Crystal record: MgYCu3Ag (R3m)

This crystal was built from MgScCu4 (F-43m) by replacing 25% of the Cu by Ag in an ordered pattern, then replacing Sc by Y.

We optimised the atoms and lattice with plane-wave r2SCAN in our DFT code, keeping the symmetry. For comparison we relaxed it with the hybrid HSE06 (our DFT code), PBEsol (our DFT code) and the machine-learned potential PET-OMAD-S.

Computing times, on virtual CPUs of a shared AMD EPYC server
Method | k-points | One run
r2SCAN (our DFT code) | 9×9×9 | 91 s on 1 CPU
PBEsol (our DFT code) | 9×9×9 | 74 s on 1 CPU
r2SCAN-L (VASP) | 9×9×9 | not given
r2SCAN+SOC (our DFT code) | 9×9×9 | 90 s on 2 CPUs
HSE12s (our DFT code) | 7×7×7 | 63 s on 6 CPUs
HSE06 (our DFT code) | 7×7×7 | 58 s on 6 CPUs
PET-OMAD-S | n/a | under 1 s on 1 CPU
One run is the wall time to compute the 6-atom cell from scratch, at fixed geometry with those k-points, plus any analysis of its bands, orbitals and charges, which differs between methods.

HSE06 tends to make a metal's bands too wide and its moments too large, so a GGA is often nearer to measurement. The density of states is a broadened average over interpolated bands, and can be 20% or more from the value at the Fermi level itself.

The crystal is trigonal (R3m). Its primitive cell in extended XYZ format, in Å:
6
Lattice="0 4.4537 -2.5713 -0.0442 4.5161 2.6795 4.199 2.9691 0" pbc="T T T"
Mg 3.134 8.929 0.038
Y 4.186 7.441 -2.54
Ag 1.541 6.728 1.368
Cu 3.645 5.965 0.046
Cu 1.559 4.49 0.046
Cu 1.559 6.702 -1.232

Property | r2SCAN | HSE06 | PBEsol | PET-OMAD-S
Formation energy (eV/atom) | −0.198 | −0.214 | −0.215 | −0.211
Volume per atom (Å³) | 16.53 | 17.07 | 16.16 | 16.16
Bulk modulus (GPa) | n/a | n/a | 102 | 94
Density of states at E_F (states/eV per atom) | 0.43 | 0.37 | 0.48 | n/a
Shear modulus (GPa) | n/a | n/a | 46 | 43
Debye temperature from elasticity (K) | n/a | n/a | 335 | 323
Highest phonon at Γ (cm⁻¹) | 251 | 239 | 263 | 258

It has no band gap in r2SCAN. It has none in HSE12s or HSE06 either.

At 0 K, r2SCAN finds no imaginary vibration at the zone centre.